Crystal record: Rb2VBr4I2 (C2/m)

This crystal was modelled from Rb2TiBr4I2 (C2/m) by replacing Ti by V.

Our DFT code relaxed the cell in PBEsol, with our DFT code's soft PAW datasets, plane waves to 420 eV, Gaussian smearing of 0.1 eV. A copy was also relaxed with the machine-learned potential PET-OMat-S and r2SCAN (our DFT code).

Computing times, on virtual CPUs of a shared AMD EPYC server
Method | k-points | One run
PBEsol (our DFT code) | 5×5×5 | 1.8 min on 1 CPU
r2SCAN (our DFT code) | 5×5×5 | 69 s on 2 CPUs
mTASK (VASP) | 5×5×5 | not given
HSE06 (our DFT code) | 5×5×5 | 2.1 min on 12 CPUs
PET-OMat-S | n/a | under 1 s on 1 CPU
One run is the wall time to compute the 9-atom cell from scratch, at fixed geometry with those k-points, plus any analysis of its bands, orbitals and charges, which differs between methods.

Spin-orbit coupling is left out of the properties listed below, though the crystal holds I. The formation energy's elemental references include the Br2 molecule and the I2 molecule. Bulk Rb2VBr4I2 was computed with parallel spins. At its relaxed geometry under PBEsol, the lower of two antiparallel starts ends about 25 meV per magnetic atom higher, and no other order was tried.

The crystal is monoclinic (C2/m). Its primitive cell in POSCAR format:
Rb2VBr4I2
1.0
6.493 -3.748 -0.0683
6.493 3.748 -0.0683
-4.2607 0 6.1698
V Br Rb I
1 4 2 2
Direct
0 0 0
0.772 0.2355 0.7721
0.228 0.7645 0.2279
0.7645 0.228 0.2279
0.2355 0.772 0.7721
0.2501 0.2501 0.7553
0.7499 0.7499 0.2447
0.2558 0.2558 0.2642
0.7442 0.7442 0.7358

Band gap (eV): PBEsol gives 0.00, r2SCAN gives 0.35
Formation energy (eV/atom): PBEsol gives −1.285, PET-OMat-S gives −1.258, r2SCAN gives −1.468
Spin moment per atom (μB): PBEsol gives 0.11, r2SCAN gives 0.11
Volume per atom (Å³): PBEsol gives 33.12, PET-OMat-S gives 37.54, r2SCAN gives 35.54

It has no band gap in PBEsol, and the states at the Fermi level are mainly V d and Br p.

At 0 K, PBEsol finds a vibration that is very soft or unstable.